Relaxed structures: MgHf2Pt4Zn

Films of MgHf2Pt4Zn with (10-10) faces were cut to different thicknesses. Each has the bulk's composition, and bare surfaces. Indices refer to the conventional cell of the ordered crystal (R-3m). On the cubic axes of the simpler crystal in which Mg and Zn aren't told apart, (10-10) is of the type {211}. The in-plane lattice was held at the bulk's, and all atoms relaxed.

The (10-10) surface of MgHf2Pt4Zn (R-3m), 3.9 Å film, relaxed in r2SCAN:
24
Lattice="4.5518 0 0 0 22.2586 0 0 0 15.615" pbc="T T F"
Mg 2.276 7.256 6.088
Pt 2.276 10.285 6.236
Pt 2.276 15.439 6.311
Zn 2.276 18.824 6.413
Pt 2.276 4.549 6.533
Hf 2.276 1.784 6.86
Pt 0 17.453 7.045
Hf 2.276 12.835 7.159
Pt 2.276 21.314 7.184
Pt 0 6.658 7.729
Hf 0 9.686 7.652
Zn 0 3.71 7.807
Mg 0 14.839 7.807
Pt 0 0.761 7.886
Hf 0 19.992 7.963
Pt 2.276 8.364 8.431
Hf 2.276 16.843 8.456
Pt 0 12.225 8.57
Hf 2.276 5.635 8.755
Pt 2.276 2.871 9.082
Zn 2.276 10.854 9.202
Pt 2.276 14.239 9.304
Pt 2.276 19.393 9.379
Mg 2.276 0.164 9.527

The (10-10) surface of MgHf2Pt4Zn (R-3m), 3.9 Å film, relaxed in PBEsol:
24
Lattice="4.5292 0 0 0 22.1533 0 0 0 15.615" pbc="T T F"
Mg 2.265 7.237 6.1
Pt 2.265 10.196 6.279
Pt 2.265 15.495 6.364
Zn 2.265 18.691 6.487
Pt 2.265 4.555 6.578
Hf 2.265 1.783 6.806
Hf 2.265 12.79 7.067
Pt 0 17.364 7.12
Pt 2.265 21.233 7.155
Hf 0 9.608 7.659
Zn 0 3.692 7.807
Pt 0 6.593 7.76
Mg 0 14.769 7.807
Pt 0 0.791 7.855
Hf 0 19.93 7.956
Pt 2.265 8.305 8.46
Pt 0 12.174 8.495
Hf 2.265 16.747 8.548
Hf 2.265 5.602 8.809
Pt 2.265 2.829 9.037
Zn 2.265 10.847 9.128
Pt 2.265 14.042 9.251
Pt 2.265 19.341 9.336
Mg 2.265 0.148 9.515

The (10-10) surface of MgHf2Pt4Zn (R-3m), 5.2 Å film, relaxed in r2SCAN:
32
Lattice="4.5518 0 0 0 22.2586 0 0 0 16.9225" pbc="T T F"
Mg 0 15.048 6.039
Pt 2.276 4.983 6.473
Pt 2.276 16.19 6.451
Mg 2.276 7.804 6.584
Zn 0 3.96 6.715
Pt 0 1.046 6.943
Zn 2.276 18.911 6.907
Pt 0 12.297 7.01
Pt 0 17.727 7.304
Hf 2.276 2.346 7.367
Pt 2.276 10.607 7.37
Hf 2.276 13.631 7.457
Pt 0 6.704 7.6
Pt 2.276 21.767 7.833
Hf 0 9.412 7.998
Hf 0 20.371 7.975
Hf 2.276 5.427 8.925
Hf 2.276 16.727 8.947
Pt 0 15.331 9.09
Pt 2.276 8.135 9.323
Hf 0 1.208 9.466
Pt 0 4.232 9.552
Hf 0 12.493 9.555
Pt 2.276 19.37 9.619
Pt 2.276 2.542 9.912
Pt 2.276 13.793 9.979
Zn 0 18.187 10.016
Zn 2.276 10.879 10.207
Mg 0 7.035 10.338
Pt 0 9.856 10.45
Pt 0 20.907 10.471
Mg 2.276 22.049 10.883

The (10-10) surface of MgHf2Pt4Zn (R-3m), 5.2 Å film, relaxed in PBEsol:
32
Lattice="4.5292 0 0 0 22.1533 0 0 0 16.9225" pbc="T T F"
Mg 0 14.955 5.99
Pt 2.265 4.969 6.482
Pt 2.265 16.116 6.469
Mg 2.265 7.765 6.581
Zn 0 3.918 6.694
Zn 2.265 18.804 6.938
Pt 0 1.03 6.965
Pt 0 12.218 6.989
Pt 0 17.615 7.311
Hf 2.265 2.357 7.398
Hf 2.265 13.567 7.445
Pt 2.265 10.602 7.454
Pt 0 6.635 7.597
Pt 2.265 21.708 7.92
Hf 0 9.348 7.997
Hf 0 20.284 7.962
Hf 2.265 5.421 8.926
Pt 0 15.215 9.003
Hf 2.265 16.638 8.961
Pt 2.265 8.134 9.326
Hf 0 1.202 9.477
Pt 0 4.167 9.468
Hf 0 12.412 9.525
Pt 2.265 19.307 9.612
Pt 2.265 2.55 9.933
Pt 2.265 13.739 9.957
Zn 0 18.118 9.984
Zn 2.265 10.851 10.229
Mg 0 7.004 10.341
Pt 0 9.8 10.44
Pt 0 20.806 10.453
Mg 2.265 21.967 10.933

The (10-10) surface of MgHf2Pt4Zn (R-3m), 6.5 Å film, relaxed in r2SCAN:
40
Lattice="4.5518 0 0 0 22.2586 0 0 0 18.23" pbc="T T F"
Mg 2.276 7.515 6.292
Pt 2.276 4.719 6.535
Pt 2.276 21.466 6.571
Hf 2.276 2.013 6.675
Pt 2.276 10.327 6.661
Pt 2.276 15.844 6.749
Zn 2.276 18.534 6.686
Hf 2.276 13.103 6.781
Zn 0 3.914 7.437
Hf 0 20.584 7.62
Pt 0 6.65 7.738
Hf 0 9.383 7.684
Mg 0 15.07 7.754
Pt 0 1.169 7.856
Pt 0 12.218 7.893
Pt 0 17.906 8.086
Hf 2.276 5.487 9.007
Pt 2.276 8.287 8.972
Mg 2.276 0 9.115
Zn 2.276 11.129 9.115
Pt 2.276 19.587 9.071
Pt 2.276 2.672 9.158
Hf 2.276 16.771 9.223
Pt 2.276 13.971 9.258
Pt 0 4.353 10.144
Pt 0 10.041 10.337
Pt 0 21.09 10.374
Mg 0 7.188 10.476
Hf 0 12.876 10.546
Pt 0 15.609 10.492
Hf 0 1.674 10.61
Zn 0 18.345 10.793
Hf 2.276 9.155 11.449
Zn 2.276 3.725 11.544
Pt 2.276 6.415 11.481
Pt 2.276 11.931 11.569
Hf 2.276 20.246 11.555
Pt 2.276 0.792 11.659
Pt 2.276 17.539 11.695
Mg 2.276 14.743 11.938

The (10-10) surface of MgHf2Pt4Zn (R-3m), 6.5 Å film, relaxed in PBEsol:
40
Lattice="4.5292 0 0 0 22.1533 0 0 0 18.23" pbc="T T F"
Mg 2.265 7.475 6.285
Pt 2.265 4.693 6.571
Pt 2.265 21.357 6.608
Hf 2.265 1.994 6.663
Pt 2.265 10.283 6.68
Zn 2.265 18.479 6.681
Hf 2.265 13.04 6.788
Pt 2.265 15.787 6.755
Zn 0 3.864 7.491
Hf 0 20.456 7.65
Pt 0 6.591 7.747
Hf 0 9.323 7.697
Pt 0 1.138 7.842
Mg 0 14.975 7.752
Pt 0 12.139 7.897
Pt 0 17.793 8.057
Hf 2.265 5.475 9.022
Pt 2.265 8.253 8.97
Mg 2.265 0 9.115
Pt 2.265 2.681 9.133
Zn 2.265 11.077 9.115
Pt 2.265 19.472 9.097
Hf 2.265 16.679 9.208
Pt 2.265 13.9 9.26
Pt 0 4.36 10.173
Pt 0 10.014 10.333
Pt 0 21.015 10.388
Mg 0 7.178 10.478
Hf 0 12.83 10.533
Pt 0 15.562 10.483
Hf 0 1.697 10.58
Zn 0 18.289 10.739
Hf 2.265 9.113 11.442
Zn 2.265 3.674 11.549
Pt 2.265 6.367 11.475
Pt 2.265 11.871 11.55
Pt 2.265 0.796 11.622
Hf 2.265 20.159 11.567
Pt 2.265 17.46 11.659
Mg 2.265 14.679 11.945
